Relaxed structures: FeCo2Si

One point defect at a time was put into FeCo2Si: Si vacancy; Fe-on-Si antisite; Si-on-Fe antisite. The perfect cell has 32 atoms. Its lattice was held, and the atoms relaxed.

A neutral Si vacancy in FeCo2Si (Fm-3m), 32-atom cell, spin-polarized, relaxed in PBEsol (VASP):
{"group": "Fm-3m", "cell": {"a": 11.089}, "sites": [["Co", "32f", 0.1243, 0.1243, 0.3757], ["Co", "32f", 0.1243, 0.1243, 0.1243], ["Fe", "8c", 0.25, 0.25, 0.25], ["Fe", "24e", 0, 0, 0.2535], ["Si", "4a", 0, 0, 0], ["Si", "24d", 0, 0.25, 0.25]]}

A neutral Fe-on-Si antisite in FeCo2Si (Fm-3m), 32-atom cell, spin-polarized, relaxed in PBEsol (VASP):
{"group": "Fm-3m", "cell": {"a": 11.089}, "sites": [["Co", "32f", 0.1242, 0.1242, 0.1242], ["Co", "32f", 0.1279, 0.1279, 0.3721], ["Fe", "4b", 0, 0, 0.5], ["Fe", "8c", 0.25, 0.25, 0.25], ["Fe", "24e", 0, 0, 0.2555], ["Si", "4a", 0, 0, 0], ["Si", "24d", 0, 0.25, 0.25]]}

A neutral Si-on-Fe antisite in FeCo2Si (Fm-3m), 32-atom cell, spin-polarized, relaxed in PBEsol (VASP):
{"group": "Fm-3m", "cell": {"a": 11.089}, "sites": [["Co", "32f", 0.1224, 0.1224, 0.1224], ["Co", "32f", 0.1256, 0.1256, 0.3744], ["Fe", "4b", 0, 0, 0.5], ["Fe", "24d", 0, 0.25, 0.25], ["Si", "4a", 0, 0, 0], ["Si", "8c", 0.25, 0.25, 0.25], ["Si", "24e", 0, 0, 0.2531]]}
